Relaxed structures: CuCo2Ge2

In CuCo2Ge2, one Ge atom in 12 (9-fold site) was replaced by Al, Si or In. All runs used one cell of 30 atoms, in which the atoms and the lattice relaxed.

CuCo2Ge2 (P2/c), spin-polarized, relaxed in r2SCAN:
{"group": "P2/c", "cell": {"a": 3.829, "b": 6.628, "c": 4.958, "beta": 90.01}, "sites": [["Co", "2a", 0, 0, 0], ["Co", "2e", 0, 0.3413, 0.75], ["Cu", "2b", 0.5, 0.5, 0], ["Ge", "2e", 0, 0.3032, 0.25], ["Ge", "2f", 0.5, 0.1216, 0.75]]}

CuCo2Ge2 (started in P2/c), spin-polarized, relaxed in PBEsol (doubtful: it relaxed to a cell whose proportions differ from the given one's by over 8%):
{"group": "Pmma", "cell": {"a": 4.94, "b": 3.811, "c": 6.593}, "sites": [["Co", "2a", 0, 0, 0], ["Co", "2e", 0.25, 0, 0.3395], ["Cu", "2d", 0, 0.5, 0.5], ["Ge", "2e", 0.25, 0, 0.6957], ["Ge", "2f", 0.25, 0.5, 0.122]]}

Al substituting for Ge (9-fold site) in CuCo2Ge2 (P2/c), 1 in 12, spin-polarized, relaxed in r2SCAN:
30
Lattice="-4.9603 -3.8164 0 0 0 -6.6408 4.9588 -7.6307 0" pbc="T T T"
Co -2.473 -7.639 -6.633
Co 4.951 -7.623 -6.633
Co -2.502 -3.828 -6.61
Co 0.021 -3.803 -6.61
Ge -1.233 -5.716 -5.865
Ge -1.248 -1.916 -5.865
Ge 3.719 -5.723 -5.823
Ge 1.239 -7.631 -4.633
Ge -3.72 -3.819 -4.613
Ge 1.239 -3.813 -4.613
Co -1.239 -7.613 -4.373
Co 3.716 -7.65 -4.373
Co -1.24 -3.816 -4.388
Cu -0.006 -9.535 -3.334
Cu -2.473 -5.704 -3.315
Cu 0 -5.707 -3.318
Cu 2.483 -5.727 -3.334
Cu -2.481 -1.925 -3.318
Cu -0.008 -1.928 -3.315
Co 1.239 -7.631 -2.272
Co -3.745 -3.817 -2.264
Co 1.264 -3.815 -2.264
Ge -1.24 -7.632 -2.011
Ge 3.718 -7.631 -2.011
Al -1.24 -3.816 -1.986
Ge 1.273 -9.552 -0.82
Ge 1.204 -5.71 -0.82
Ge 1.24 -1.908 -0.829
Co 0.004 -7.651 -0.004
Co 2.474 -7.611 -0.004

Al substituting for Ge (9-fold site) in CuCo2Ge2 (P2/c), 1 in 12, spin-polarized, relaxed in PBEsol (doubtful: it relaxed to a cell whose proportions differ from the given one's by over 8%):
30
Lattice="-4.9432 -3.8025 0 0 0 -6.6037 4.9423 -7.6038 0" pbc="T T T"
Co -2.465 -7.612 -6.6
Co 0.003 -7.622 -6.601
Co 2.467 -7.586 -6.601
Co 4.936 -7.597 -6.6
Co -2.492 -3.813 -6.576
Co 0.02 -3.792 -6.576
Ge -1.231 -5.697 -5.828
Ge 3.707 -5.703 -5.788
Ge -1.241 -1.907 -5.828
Ge 1.235 -7.604 -4.594
Ge -3.706 -3.805 -4.584
Ge 1.234 -3.8 -4.584
Co -1.243 -7.588 -4.359
Co 3.714 -7.62 -4.359
Co -1.236 -3.802 -4.382
Cu -0.005 -9.497 -3.311
Cu -2.466 -5.68 -3.299
Cu 0 -5.688 -3.303
Cu 2.475 -5.712 -3.311
Cu -2.472 -1.916 -3.303
Cu -0.006 -1.924 -3.299
Co 1.235 -7.604 -2.242
Co -3.736 -3.801 -2.243
Co 1.264 -3.803 -2.243
Ge -1.231 -7.6 -2.006
Ge 3.702 -7.608 -2.006
Al -1.236 -3.802 -1.988
Ge 1.265 -9.515 -0.814
Ge 1.206 -5.693 -0.814
Ge 1.236 -1.901 -0.826

Si substituting for Ge (9-fold site) in CuCo2Ge2 (P2/c), 1 in 12, spin-polarized, relaxed in r2SCAN:
30
Lattice="-4.9438 -3.832 0 0 0 -6.6008 4.9426 -7.6623 0" pbc="T T T"
Ge -1.238 -5.745 -5.803
Ge 3.707 -5.747 -5.796
Ge -1.235 -1.918 -5.803
Ge 1.235 -7.663 -4.597
Ge -3.699 -3.836 -4.607
Ge 1.226 -3.827 -4.607
Co -1.239 -7.657 -4.35
Co 3.709 -7.668 -4.35
Co -1.236 -3.832 -4.319
Cu 0.005 -9.584 -3.303
Cu -2.466 -5.749 -3.273
Cu -0.018 -5.743 -3.271
Cu 2.465 -5.741 -3.303
Cu -2.454 -1.92 -3.271
Cu -0.006 -1.914 -3.273
Co 1.235 -7.663 -2.254
Co -3.653 -3.83 -2.259
Co 1.181 -3.833 -2.259
Ge -1.245 -7.674 -2.003
Ge 3.715 -7.652 -2.003
Si -1.236 -3.832 -2.008
Ge 1.248 -9.578 -0.806
Ge 1.222 -5.748 -0.806
Ge 1.236 -1.916 -0.81
Co -0.002 -7.669 0
Co 2.472 -7.656 0
Co -4.934 -3.828 -0.005
Co -2.452 -3.833 -0.032
Co -0.02 -3.83 -0.032
Co 2.462 -3.835 -0.005

Si substituting for Ge (9-fold site) in CuCo2Ge2 (P2/c), 1 in 12, spin-polarized, relaxed in PBEsol (doubtful: it relaxed to a cell whose proportions differ from the given one's by over 8%):
30
Lattice="-4.9254 -3.8159 0 0 0 -6.5653 4.9245 -7.6307 0" pbc="T T T"
Ge -1.233 -5.723 -5.765
Ge 3.693 -5.723 -5.768
Ge -1.23 -1.909 -5.765
Ge 1.231 -7.631 -4.565
Ge -3.689 -3.82 -4.575
Ge 1.226 -3.811 -4.575
Co -1.238 -7.631 -4.34
Co 3.699 -7.631 -4.34
Co -1.232 -3.816 -4.3
Cu 0.006 -9.544 -3.283
Cu -2.458 -5.73 -3.256
Cu -0.019 -5.724 -3.26
Cu 2.455 -5.718 -3.283
Cu -2.445 -1.907 -3.26
Cu -0.005 -1.902 -3.256
Co 1.231 -7.631 -2.23
Co -3.632 -3.813 -2.236
Co 1.169 -3.818 -2.236
Ge -1.238 -7.641 -2.002
Ge 3.699 -7.621 -2.002
Si -1.232 -3.816 -1.999
Ge 1.244 -9.538 -0.804
Ge 1.218 -5.724 -0.804
Ge 1.231 -1.908 -0.808
Co -0.002 -7.636 0
Co 2.463 -7.626 0
Co -4.915 -3.813 -0.012
Co -2.442 -3.818 -0.022
Co -0.021 -3.813 -0.022
Co 2.452 -3.818 -0.012

In substituting for Ge (9-fold site) in CuCo2Ge2 (P2/c), 1 in 12, spin-polarized, relaxed in r2SCAN:
30
Lattice="-5.0007 -3.8093 0 0 0 -6.718 4.998 -7.615 0" pbc="T T T"
Co -2.47 -7.615 -6.7
Co 4.966 -7.617 -6.7
Co -2.573 -3.812 -6.614
Co 0.071 -3.804 -6.614
Ge -1.242 -5.708 -5.922
Ge 3.748 -5.711 -5.898
Ge -1.26 -1.909 -5.922
Ge 1.248 -7.616 -4.696
Ge -3.779 -3.798 -4.645
Ge 1.277 -3.819 -4.645
Co -1.251 -3.808 -4.495
Co -1.234 -7.613 -4.423
Co 3.731 -7.619 -4.423
Cu -0.018 -9.51 -3.362
Cu 2.46 -9.523 -3.418
Cu -2.508 -5.699 -3.427
Cu 0.037 -5.709 -3.418
Cu 2.514 -5.722 -3.362
Cu 0.006 -1.918 -3.427
Co 1.248 -7.616 -2.295
Co -3.869 -3.82 -2.277
Co 1.367 -3.797 -2.277
Ge -1.228 -7.601 -2.031
Ge 3.724 -7.631 -2.031
In -1.251 -3.808 -1.995
Ge 1.244 -9.537 -0.821
Ge 1.252 -5.695 -0.821
Ge 1.249 -1.904 -0.814
Co 0.007 -7.617 -0.008
Co 2.489 -7.615 -0.008

In substituting for Ge (9-fold site) in CuCo2Ge2 (P2/c), 1 in 12, spin-polarized, relaxed in PBEsol (doubtful: it relaxed to a cell whose proportions differ from the given one's by over 8%):
30
Lattice="-4.98 -3.7934 0 0 0 -6.6788 4.9787 -7.585 0" pbc="T T T"
Co -2.46 -7.585 -6.665
Co 0.007 -7.588 -6.675
Co 2.481 -7.583 -6.675
Co 4.948 -7.586 -6.665
Co -2.561 -3.796 -6.586
Co 0.071 -3.79 -6.586
Ge -1.239 -5.685 -5.886
Ge 3.734 -5.689 -5.857
Ge -1.252 -1.9 -5.886
Ge 1.244 -7.585 -4.651
Ge -3.758 -3.783 -4.615
Ge 1.267 -3.803 -4.615
Co -1.245 -3.793 -4.488
Co -1.242 -7.581 -4.409
Co 3.73 -7.59 -4.409
Cu 2.453 -9.481 -3.395
Cu -2.498 -5.674 -3.403
Cu 0.035 -5.69 -3.395
Cu 0.008 -1.912 -3.403
Cu -0.017 -9.465 -3.342
Cu 2.505 -5.706 -3.342
Co 1.244 -7.585 -2.26
Co -3.851 -3.799 -2.256
Co 1.36 -3.787 -2.256
Ge -1.22 -7.568 -2.025
Ge 3.708 -7.602 -2.025
In -1.245 -3.793 -1.999
Ge 1.239 -9.494 -0.816
Ge 1.249 -5.677 -0.816
Ge 1.245 -1.896 -0.816
